Relaxed structures: MgCd2S3

Films of MgCd2S3 with (010) faces were cut to different thicknesses. Each has the bulk's composition, and bare surfaces. Indices refer to the conventional cell of the ordered crystal (Imm2). On the cubic axes of the simpler crystal in which Mg and Cd aren't told apart, (010) is of the type {110}. The in-plane lattice was held at the bulk's, and all atoms relaxed.

MgCd2S3 (Imm2), relaxed in r2SCAN (VASP):
{"group": "Imm2", "cell": {"a": 4.108, "b": 12.311, "c": 5.796}, "sites": [["Cd", "4d", 0, 0.3348, 0.001], ["Mg", "2a", 0, 0, 0.9979], ["S", "2b", 0, 0.5, 0.2666], ["S", "4d", 0, 0.1617, 0.2417]]}

The (010) surface of MgCd2S3 (Imm2), 6.1 Å film, relaxed in r2SCAN (VASP):
6
Lattice="4.1086 0 0 0 5.7956 0 0 0 17.0498" pbc="T T F"
S 2.054 1.464 6.42
Cd 0 0.197 6.859
Mg 2.054 2.729 8.525
S 0 4.091 8.525
Cd 0 0.197 10.191
S 2.054 1.464 10.629

The (010) surface of MgCd2S3 (Imm2), 6.1 Å film, relaxed in PBEsol (VASP):
6
Lattice="4.0891 0 0 0 5.7539 0 0 0 17.0498" pbc="T T F"
S 2.045 1.449 6.406
Cd 0 0.207 6.887
Mg 2.045 2.692 8.525
S 0 4.064 8.525
Cd 0 0.207 10.163
S 2.045 1.449 10.644

The (010) surface of MgCd2S3 (Imm2), 12.2 Å film, relaxed in r2SCAN (VASP):
12
Lattice="4.1086 0 0 0 5.7956 0 0 0 23.1683" pbc="T T F"
S 2.054 1.515 6.376
Cd 0 0.296 6.944
Mg 2.054 2.835 8.404
S 0 4.169 8.549
S 2.054 1.419 10.44
Cd 0 5.704 10.612
Cd 2.054 2.806 12.557
S 0 4.317 12.728
S 2.054 1.271 14.619
Mg 0 5.733 14.765
Cd 2.054 3.194 16.225
S 0 4.412 16.792

The (010) surface of MgCd2S3 (Imm2), 12.2 Å film, relaxed in PBEsol (VASP):
12
Lattice="4.0891 0 0 0 5.7539 0 0 0 23.1683" pbc="T T F"
S 2.045 1.496 6.382
Cd 0 0.307 6.99
Mg 2.045 2.808 8.418
S 0 4.148 8.573
S 2.045 1.399 10.457
Cd 0 5.665 10.621
Cd 2.045 2.788 12.547
S 0 4.276 12.711
S 2.045 1.271 14.596
Mg 0 5.685 14.75
Cd 2.045 3.184 16.178
S 0 4.373 16.786

The (010) surface of MgCd2S3 (Imm2), 18.4 Å film, relaxed in r2SCAN (VASP):
18
Lattice="4.1086 0 0 0 5.7956 0 0 0 29.2868" pbc="T T F"
S 2.054 1.546 6.356
Cd 0 0.322 6.907
Mg 2.054 2.859 8.391
S 0 4.194 8.51
S 2.054 1.456 10.438
Cd 0 5.74 10.558
Cd 2.054 2.825 12.586
S 0 4.332 12.663
S 2.054 1.304 14.643
Mg 0 5.757 14.643
S 0 4.332 16.624
Cd 2.054 2.825 16.701
Cd 0 5.74 18.729
S 2.054 1.456 18.849
S 0 4.194 20.777
Mg 2.054 2.859 20.896
Cd 0 0.322 22.38
S 2.054 1.546 22.931

The (010) surface of MgCd2S3 (Imm2), 18.4 Å film, relaxed in PBEsol (VASP):
18
Lattice="4.0891 0 0 0 5.7539 0 0 0 29.2868" pbc="T T F"
S 2.045 1.529 6.382
Cd 0 0.335 6.974
Mg 2.045 2.831 8.427
S 0 4.174 8.552
S 2.045 1.435 10.475
Cd 0 5.699 10.586
Cd 2.045 2.806 12.596
S 0 4.289 12.664
S 2.045 1.311 14.643
Mg 0 5.716 14.643
S 0 4.289 16.623
Cd 2.045 2.806 16.691
Cd 0 5.699 18.701
S 2.045 1.435 18.811
S 0 4.174 20.735
Mg 2.045 2.831 20.86
Cd 0 0.335 22.312
S 2.045 1.529 22.904
